Computed properties of LaPd4Si (Cmmm)

LaPd4Si was modelled from LaNi4Si (Cmmm) by replacing Ni by Pd.

Structure relaxed by PBEsol in the program GPAW. Relaxed separately: the machine-learned potential MACE-MPA-0.

Computing times, on virtual CPUs of a shared Intel Xeon server
Method | k-points | One run
PBEsol (GPAW) | 8×8×9 | 80 s on 8 CPUs
r2SCAN (VASP) | 8×8×9 | not given
RPA@r2SCAN (VASP) | n/a | not given
MACE-MPA-0 | n/a | under 1 s on 1 CPU
One run is the wall time to compute the 6-atom cell from scratch, at fixed geometry with those k-points, plus any analysis of its bands, orbitals and charges, which differs between methods. The RPA's time for a cell covers about twenty starts of its program, on the primitive cell and several k-meshes, which count as one run.

Optical values are for the mean permittivity over polarisations, from direct transitions, broadened by 0.1 eV or more, and lack excitons, local fields and phonons. They have a k-mesh of their own (14×14×14), which can leave them a few per cent off. Free electrons have Gaussian fillings of 0.2 eV here, and an assumed damping of 0.1 eV. In tests on known metals, the reflectance of orange or red light was typically 5 points off, but up to 30 in coloured ones such as copper and gold. In tests on known crystals, the index and extinction at 193 nm were typically 0.1 off, and at times 0.6. The density of states is a broadened average over interpolated bands, and can be 20% or more from the value at the Fermi level itself.

The crystal is orthorhombic (Cmmm). Its primitive cell in POSCAR format:
LaPd4Si
1.0
2.7951 -4.2824 0
2.7951 4.2824 0
0 0 4.3476
Si Pd La
1 4 1
Direct
0.5 0.5 0.5
0 0.5 0.5
0.5 0 0.5
0.657 0.343 0
0.343 0.657 0
0 0 0

Formation energy (eV/atom): PBEsol gives −0.823, MACE-MPA-0 gives −0.809
Volume per atom (Å³): PBEsol gives 17.35, MACE-MPA-0 gives 18.10
Reflectance at 589 nm (%): PBEsol gives 60.3
Refractive index at 589 nm: PBEsol gives 2.25
Extinction coefficient at 193 nm: PBEsol gives 1.53
Bulk modulus (GPa): MACE-MPA-0 gives 126
Density of states at E_F (states/eV per atom): PBEsol gives 0.46

It has no band gap in PBEsol, and the states at the Fermi level are mainly Pd d.

At 0 K, MACE-MPA-0 finds no imaginary vibration in a supercell of 48 atoms. The RPA's numerical error is about 5 meV per atom in a crystal with a clear gap and 15 in one without, or at times three times that, so it doesn't resolve smaller differences. In RPA@r2SCAN (VASP), at the PBEsol geometry and so with some strain energy, this crystal's formation energy from the elements is −0.785 eV/atom.